BaZn2AgSi (I4mm)

This crystal was derived from BaMg2AgSi (I4mm) by replacing Mg by Zn.

The DFT code relaxed the cell in r2SCAN, with the DFT code's soft PAW datasets, plane waves to 500 eV, Gaussian smearing of 0.1 eV. A copy was also relaxed with the hybrid HSE06.

Computing times, on virtual CPUs of a shared AMD EPYC server
Method | k-points | One run
r2SCAN | 8×8×8 | 51 s on 1 CPU
r2SCAN+SOC | 8×8×8 | 92 s on 1 CPU
HSE06 | 7×7×7 | 56 s on 4 CPUs
One run is the wall time to compute the 5-atom cell from scratch, at fixed geometry with those k-points, plus any analysis of its bands, orbitals and charges, which differs between methods.

The plasma energy is the unscreened one, from the bands' slopes on the Fermi surface, which was sampled on a fine grid of its own, and not on the k-mesh. It is not the plasmon's energy, which is shifted by transitions between bands. Among metals that have been measured, Drude fits to optical data mostly come within 10% of such values for simple and noble metals. They are up to about 40% lower for transition metals and their compounds, and lower still for strongly correlated ones. The mean over directions is a root mean square. The resistivity is only the part that phonons cause in a perfect, ordered crystal, by the Boltzmann equation with harmonic phonons and no thermal expansion. In tests, half of 74 compounds measured 1.1 to 2 times r2SCAN's value, or 1.2 to 2.1 times PBEsol's, in part from their defects. A quarter measured more, carbides often several times as much, and a few about a third less than was computed. The mean over directions is the inverse of the mean conductivity, and is near a polycrystal's value. HSE06 tends to make a metal's bands too wide and its moments too large, so a GGA is often nearer to measurement.

Tetragonal, I4mm (No. 107), with a = 4.391 Å, c = 11.241 Å
Zn 4b (0, 1/2, 0.2634)
Si 2a (0, 0, 0.3802)
Ag 2a (0, 0, 0.6236)
Ba 2a (0, 0, 0.0035)

At 0 K, r2SCAN finds no imaginary vibration in a supercell of 135 atoms.

Method | Formation energy (eV/atom) | Volume per atom (Å³) | Resistivity from phonons at 300 K (mean over directions), in μΩ cm | Drude plasma energy (mean over directions), in eV
r2SCAN | −0.270 | 21.68 | 34.3 | 4.90
HSE06 | −0.240 | 22.17 | n/a | n/a

It has no band gap in r2SCAN. It has none in HSE06 either. PBEsol in a DFT program disagrees on the resistivity from phonons at 300 K (mean over directions), giving 24.4 μΩ cm.